Relaxed structures: Ti3Rh2Cu2Al

In Ti3Rh2Cu2Al, a fraction x of the Ti atoms was replaced by Nb. Every composition used one cell of 16 atoms with 6 of these sites, and the atoms and the lattice relaxed.

Ti3Rh2Cu2Al (Pmm2), relaxed in r2SCAN (VASP):
{"group": "Pmm2", "cell": {"a": 4.309, "b": 4.39, "c": 6.155}, "sites": [["Al", "1b", 0, 0.5, 0.6501], ["Cu", "1b", 0, 0.5, 0.0963], ["Cu", "1d", 0.5, 0.5, 0.8825], ["Rh", "1a", 0, 0, 0.8577], ["Rh", "1c", 0.5, 0, 0.1572], ["Ti", "1a", 0, 0, 0.357], ["Ti", "1c", 0.5, 0, 0.6557], ["Ti", "1d", 0.5, 0.5, 0.3434]]}

Ti2NbRh2Cu2Al (Pmm2), relaxed in r2SCAN (VASP):
{"group": "Pmm2", "cell": {"a": 4.224, "b": 4.359, "c": 6.347}, "sites": [["Al", "1b", 0, 0.5, 0.6522], ["Cu", "1b", 0, 0.5, 0.0945], ["Cu", "1d", 0.5, 0.5, 0.8794], ["Nb", "1d", 0.5, 0.5, 0.3587], ["Rh", "1a", 0, 0, 0.8615], ["Rh", "1c", 0.5, 0, 0.1438], ["Ti", "1a", 0, 0, 0.3639], ["Ti", "1c", 0.5, 0, 0.646]]}

Ti2NbRh2Cu2Al (Pmm2), relaxed in PBEsol (VASP):
{"group": "Pmm2", "cell": {"a": 4.219, "b": 4.334, "c": 6.26}, "sites": [["Al", "1b", 0, 0.5, 0.6523], ["Cu", "1b", 0, 0.5, 0.0976], ["Cu", "1d", 0.5, 0.5, 0.88], ["Nb", "1d", 0.5, 0.5, 0.3583], ["Rh", "1a", 0, 0, 0.8623], ["Rh", "1c", 0.5, 0, 0.1424], ["Ti", "1a", 0, 0, 0.3637], ["Ti", "1c", 0.5, 0, 0.6435]]}

Ti3Nb3Rh4Cu4Al2 (Fmm2), relaxed in PBEsol (VASP):
{"group": "Fmm2", "cell": {"a": 8.535, "b": 8.713, "c": 12.424}, "sites": [["Al", "8b", 0.25, 0.25, 0.4236], ["Cu", "8b", 0.25, 0.25, 0.2006], ["Cu", "8c", 0, 0.2466, 0.3085], ["Nb", "4a", 0, 0, 0.9286], ["Nb", "8c", 0, 0.2499, 0.0713], ["Rh", "4a", 0, 0, 0.1784], ["Rh", "4a", 0, 0, 0.68], ["Rh", "8d", 0.2434, 0, 0.3184], ["Ti", "4a", 0, 0, 0.4288], ["Ti", "8d", 0.2498, 0, 0.5697]]}

TiNb5Rh4Cu4Al2 (Fmm2), relaxed in PBEsol (VASP):
{"group": "Fmm2", "cell": {"a": 8.705, "b": 8.742, "c": 12.353}, "sites": [["Al", "8c", 0, 0.2467, 0.6729], ["Cu", "8b", 0.25, 0.25, 0.0561], ["Cu", "8c", 0, 0.2431, 0.9505], ["Nb", "4a", 0, 0, 0.3237], ["Nb", "8b", 0.25, 0.25, 0.3218], ["Nb", "8d", 0.2488, 0, 0.678], ["Rh", "4a", 0, 0, 0.0747], ["Rh", "4a", 0, 0, 0.5618], ["Rh", "8d", 0.2393, 0, 0.9305], ["Ti", "4a", 0, 0, 0.8204]]}

Nb3Rh2Cu2Al (Pmm2), relaxed in r2SCAN (VASP):
{"group": "Pmm2", "cell": {"a": 4.373, "b": 4.388, "c": 6.286}, "sites": [["Al", "1b", 0, 0.5, 0.6553], ["Cu", "1b", 0, 0.5, 0.0938], ["Cu", "1d", 0.5, 0.5, 0.888], ["Nb", "1a", 0, 0, 0.3593], ["Nb", "1c", 0.5, 0, 0.6489], ["Nb", "1d", 0.5, 0.5, 0.3588], ["Rh", "1a", 0, 0, 0.8602], ["Rh", "1c", 0.5, 0, 0.1358]]}

Nb3Rh2Cu2Al (Pmm2), relaxed in PBEsol (VASP):
{"group": "Pmm2", "cell": {"a": 4.377, "b": 4.378, "c": 6.175}, "sites": [["Al", "1d", 0.5, 0.5, 0.6554], ["Cu", "1b", 0, 0.5, 0.8875], ["Cu", "1d", 0.5, 0.5, 0.0967], ["Nb", "1a", 0, 0, 0.6473], ["Nb", "1b", 0, 0.5, 0.3577], ["Nb", "1c", 0.5, 0, 0.3583], ["Rh", "1a", 0, 0, 0.1343], ["Rh", "1c", 0.5, 0, 0.8628]]}
